Crystal record: CaAlLaAg (P4mm)

This crystal was built from CaMgLaAg (P4mm) by replacing Mg by Al.

Method
We optimised the atoms and lattice with plane-wave r2SCAN, keeping the symmetry. For comparison we relaxed it with the hybrid HSE06.

Computing times, on virtual CPUs of a shared AMD EPYC server
Method | k-points | One run
r2SCAN | 9×9×5 | 30 s on 1 CPU
r2SCAN+SOC | 9×9×5 | 72 s on 2 CPUs
HSE06 | 7×7×4 | 52 s on 2 CPUs
One run is the wall time to compute the 4-atom cell from scratch, at fixed geometry with those k-points, plus any analysis of its bands, orbitals and charges, which differs between methods.

The plasma energy is the unscreened one, from the bands' slopes on the Fermi surface, which was sampled on a fine grid of its own, and not on the k-mesh. It is not the plasmon's energy, which is shifted by transitions between bands. Among metals that have been measured, Drude fits to optical data mostly come within 10% of such values for simple and noble metals. They are up to about 40% lower for transition metals and their compounds, and lower still for strongly correlated ones. The mean over directions is a root mean square, and can be far from the value in any one direction: here the values in the basal plane and along c differ by a factor of up to 2.0. The product ρλ of resistivity and mean free path follows from the Fermi surface alone, which was sampled on a fine grid of its own, and not on the k-mesh. It assumes one mean free path λ for all electrons, and gives neither ρ nor λ by itself. The smaller it is, the less resistivity a thin film's or wire's surfaces add. As a guide to real films it is rough: among metals that have been measured, fits to resistivity against thickness match it for some, and are larger for most, at times tenfold. The mean over directions is a harmonic one, and can be far from the value in any one direction: here the values in the basal plane and along c differ by a factor of up to 3.7. HSE06 tends to make a metal's bands too wide and its moments too large, so a GGA is often nearer to measurement.

Structure
Tetragonal, P4mm (No. 99), with a = 3.685 Å, c = 7.793 Å
Al 1b (1/2, 1/2, 0.741)
Ca 1a (0, 0, 0.988)
Ag 1b (1/2, 1/2, 0.216)
La 1a (0, 0, 0.489)

Stability
At 0 K, PBEsol in a DFT program finds an imaginary vibration in a supercell of 128 atoms, which may only come from too few k-points, though HSE06 finds no imaginary vibration at the zone centre.

Properties
Property | r2SCAN | HSE06
Formation energy (eV/atom) | −0.293 | −0.299
Volume per atom (Å³) | 26.46 | 26.97
Drude plasma energy (mean over directions), in eV | 2.75 | n/a
Resistivity times mean free path, ρλ (mean over directions), in 10⁻¹⁶ Ω m² | 27.1 | n/a

It has no band gap in r2SCAN, and the states at the Fermi level are mainly La d and Al p. It has none in HSE06 either.